Relaxed structures: Ta2NbN3

One point defect at a time was put into Ta2NbN3: Nb vacancy; Nb-on-Ta antisite (3-fold site). The perfect cell has 24 atoms. Its lattice was held, and the atoms relaxed.

A neutral Nb-on-Ta antisite (3-fold site) in Ta2NbN3 (Pmc21), 24-atom cell, relaxed in PBE (VASP):
24
Lattice="0 0 -5.8448 0 5.2349 2.9224 9.0629 0 0" pbc="T T T"
Ta 0.752 0.014 -4.381
Nb 5.289 2.604 -4.384
N 2.255 0.571 -2.922
N 5.024 1.013 -2.922
N 8.575 1.041 -2.922
Ta 2.268 2.619 -2.922
N 6.809 3.189 -2.922
N 4.036 3.629 -2.922
N 0.491 3.657 -2.922
Ta 6.795 5.234 -2.922
Ta 0.752 0.014 -1.463
Nb 5.289 2.604 -1.461
Ta 8.31 2.628 -1.461
Nb 3.775 5.224 -1.459
N 2.254 0.572 0
N 5.03 1.008 0
N 8.569 1.035 0
Ta 2.268 2.618 0
N 6.809 3.178 0
N 4.036 3.627 0
N 0.491 3.655 0
Nb 6.794 5.232 0
Ta 8.31 2.628 1.461
Nb 3.775 5.224 1.459
